Relaxed structures: TiSSe

In a sheet of TiSSe, a fraction x of the Ti atoms was replaced by Ge. Every composition used one cell of 12 atoms with 4 of these sites, and the atoms and the in-plane lattice relaxed.

A sheet of Ti3GeS4Se4, relaxed in PBEsol (GPAW):
12
Lattice="-3.4693 -6.0089 0 6.9385 0 0 0 0 15.9481" pbc="T T F"
Se -1.613 -4.937 6.504
Se 1.613 -4.937 6.504
Se 0 -2.143 6.504
Se 3.469 -2.003 6.584
Ge 0 0 7.788
Ti 1.756 -2.992 8.218
Ti 5.182 -2.992 8.218
Ti 3.469 -0.025 8.218
S 3.469 -4.099 9.395
S 1.654 -0.955 9.395
S 5.284 -0.955 9.395
S 0 -4.006 9.516

A sheet of TiGeS2Se2, relaxed in PBEsol (GPAW):
12
Lattice="-3.6816 -6.0401 0 7.0717 0.1683 0 0 0 15.9256" pbc="T T F"
Se -1.799 -4.953 6.524
Se 1.494 -5.009 6.518
Se -0.201 -2.073 6.518
Se 3.578 -1.849 6.524
Ge -3.606 -5.996 7.869
Ge 1.771 -2.892 7.869
Ti -0.143 -5.954 8.302
Ti -1.838 -3.018 8.302
S 3.379 -3.921 9.347
S 1.684 -0.985 9.347
S -0.054 -3.946 9.488
S 5.322 -0.842 9.488

A sheet of TiGe3S4Se4, relaxed in PBEsol (GPAW):
12
Lattice="-3.4822 -6.0314 0 6.9644 0 0 0 0 15.903" pbc="T T F"
Se 1.741 -5.026 6.468
Se -1.741 -4.918 6.513
Se -0.094 -2.065 6.513
Se 3.576 -2.065 6.513
Ge 1.741 -2.99 7.985
Ge 0.022 -0.013 7.985
Ge 3.46 -0.013 7.985
Ti -1.741 -3.016 8.343
S 0.053 -4.052 9.422
S 3.429 -4.052 9.422
S 1.741 -1.005 9.385
S 5.223 -0.944 9.422
